Relaxed structures: Hf2Zr3Se10

In Hf2Zr3Se10, one Se atom in 20 (site 3 of 5) was replaced by S or As. All runs used one cell of 30 atoms, in which the atoms and the lattice relaxed.

Hf2Zr3Se10 (P-1), relaxed in r2SCAN+D3(BJ):
{"group": "P-1", "cell": {"a": 3.777, "b": 9.029, "c": 11.716, "alpha": 104.03, "beta": 99.28, "gamma": 90.01}, "sites": [["Hf", "2i", 0.2001, 0.5992, 0.4003], ["Se", "2i", 0.0158, 0.7147, 0.0317], ["Se", "2i", 0.1848, 0.882, 0.3694], ["Se", "2i", 0.2164, 0.3168, 0.433], ["Se", "2i", 0.3831, 0.4858, 0.766], ["Se", "2i", 0.4155, 0.9161, 0.8312], ["Zr", "1a", 0, 0, 0], ["Zr", "2i", 0.3999, 0.2011, 0.7997]]}

Hf2Zr3Se10 (P-1), relaxed in rVV10:
{"group": "P-1", "cell": {"a": 3.817, "b": 9.083, "c": 11.794, "alpha": 104.58, "beta": 99.31, "gamma": 90.02}, "sites": [["Hf", "2i", 0.2001, 0.5996, 0.4001], ["Se", "2i", 0.0147, 0.712, 0.0297], ["Se", "2i", 0.1858, 0.8853, 0.3713], ["Se", "2i", 0.2153, 0.314, 0.4308], ["Se", "2i", 0.3843, 0.4882, 0.7684], ["Se", "2i", 0.4145, 0.913, 0.8293], ["Zr", "1a", 0, 0, 0], ["Zr", "2i", 0.3999, 0.2006, 0.7998]]}

S substituting for Se (site 3 of 5) in Hf2Zr3Se10 (P-1), 1 in 20, relaxed in r2SCAN+D3(BJ):
30
Lattice="0.0003 7.5403 0.0011 2.1203 -0.0012 -8.7574 -11.5452 -1.8855 0.1243" pbc="T T T"
Se -7.642 -0.002 -7.929
Se -7.653 3.768 -7.923
Se -2.395 -0.002 -7.684
Se -2.397 3.771 -7.679
Zr -0.619 1.885 -6.972
Zr -0.617 5.653 -6.968
Se 1.157 0.003 -6.253
Se 1.158 3.765 -6.253
Se -5.112 1.88 -5.919
Se -5.112 5.659 -5.918
Hf -3.356 -0.001 -5.199
Hf -3.363 3.769 -5.194
Se -1.618 1.886 -4.472
Se -1.616 5.652 -4.47
Se -7.822 3.769 -4.173
S -7.719 0 -4.025
Hf -6.094 1.866 -3.443
Hf -6.094 5.673 -3.442
Se -4.322 -0.001 -2.718
Se -4.346 3.77 -2.72
Se -10.574 1.88 -2.394
Se -10.574 5.66 -2.393
Zr -8.799 -0.001 -1.691
Zr -8.806 3.769 -1.669
Se -7.031 1.891 -0.949
Se -7.032 5.648 -0.949
Se -1.775 1.886 -0.722
Se -1.772 5.655 -0.717
Zr 0.001 0.002 -0.005
Zr 0.002 3.768 -0.005

S substituting for Se (site 3 of 5) in Hf2Zr3Se10 (P-1), 1 in 20, relaxed in rVV10:
30
Lattice="0.0001 7.6208 0.0012 2.175 -0.0014 -8.8008 -11.6216 -1.9053 0.1784" pbc="T T T"
Se -7.638 -0.002 -7.898
Se -7.651 3.808 -7.891
Se -2.389 -0.003 -7.731
Se -2.391 3.812 -7.726
Zr -0.586 1.905 -7.001
Zr -0.587 5.713 -6.996
Se 1.212 0.004 -6.258
Se 1.213 3.804 -6.258
Se -5.138 1.901 -5.943
Se -5.139 5.719 -5.943
Hf -3.352 0 -5.208
Hf -3.36 3.809 -5.2
Se -1.587 1.906 -4.461
Se -1.584 5.713 -4.459
Se -7.877 3.809 -4.175
S -7.766 0 -4.015
Hf -6.125 1.884 -3.427
Hf -6.124 5.736 -3.428
Se -4.319 -0.002 -2.685
Se -4.344 3.81 -2.687
Se -10.65 1.9 -2.376
Se -10.65 5.721 -2.375
Zr -8.856 -0.001 -1.655
Zr -8.856 3.811 -1.628
Se -7.058 1.911 -0.893
Se -7.059 5.708 -0.893
Se -1.799 1.906 -0.742
Se -1.795 5.716 -0.737
Zr 0.001 0.002 -0.003
Zr -11.619 1.903 0.175

As substituting for Se (site 3 of 5) in Hf2Zr3Se10 (P-1), 1 in 20, relaxed in r2SCAN+D3(BJ):
30
Lattice="-0.004 7.5487 -0.0049 2.1595 0.0044 -8.6583 -11.5546 -1.8812 0.1726" pbc="T T T"
Zr -9.38 -1.871 -8.485
Se -7.625 3.786 -7.761
Se -7.628 0.011 -7.746
Se -2.353 0 -7.597
Se -2.357 3.783 -7.596
Zr -0.591 1.894 -6.877
Zr -0.576 5.663 -6.874
Se 1.187 0.015 -6.147
Se 1.184 3.772 -6.147
Se -5.071 1.89 -5.856
Se -5.073 5.666 -5.859
Hf -3.334 0.004 -5.122
Hf -3.346 3.78 -5.105
Se -1.593 1.893 -4.386
Se -1.597 5.668 -4.384
As -7.822 0.004 -4.116
Se -7.819 3.779 -4.103
Hf -6.093 1.869 -3.378
Hf -6.097 5.69 -3.381
Se -4.311 0.007 -2.651
Se -4.332 3.781 -2.652
Se -10.585 1.902 -2.325
Se -10.587 5.657 -2.328
Zr -8.781 0.005 -1.661
Zr -8.81 3.78 -1.614
Se -7.035 1.899 -0.887
Se -7.037 5.664 -0.889
Se -1.768 1.887 -0.72
Se -1.773 5.659 -0.709
Zr -11.539 1.886 0.17

As substituting for Se (site 3 of 5) in Hf2Zr3Se10 (P-1), 1 in 20, relaxed in rVV10:
30
Lattice="-0.0069 7.6275 -0.0069 2.1956 0.0059 -8.7329 -11.6387 -1.8965 0.2016" pbc="T T T"
Se -7.652 0.017 -7.775
Se -7.653 3.831 -7.787
Se -2.368 0.001 -7.673
Se -2.373 3.824 -7.672
Zr -0.581 1.918 -6.94
Zr -0.562 5.723 -6.937
Se 1.223 0.019 -6.188
Se 1.219 3.813 -6.188
Se -5.113 1.913 -5.905
Se -5.116 5.726 -5.908
Hf -3.345 0.007 -5.157
Hf -3.36 3.823 -5.137
Se -1.576 1.915 -4.404
Se -1.581 5.73 -4.404
As -7.892 0.008 -4.151
Se -7.885 3.821 -4.131
Hf -6.135 1.887 -3.384
Hf -6.14 5.758 -3.388
Se -4.316 0.01 -2.642
Se -4.345 3.824 -2.64
Se -10.669 1.925 -2.337
Se -10.672 5.719 -2.342
Zr -8.838 0.009 -1.655
Zr -8.87 3.824 -1.601
Se -7.07 1.925 -0.851
Se -7.075 5.725 -0.853
Se -1.794 1.905 -0.744
Se -1.8 5.717 -0.734
Zr -11.623 -1.888 0.199
Zr -11.621 1.908 0.193
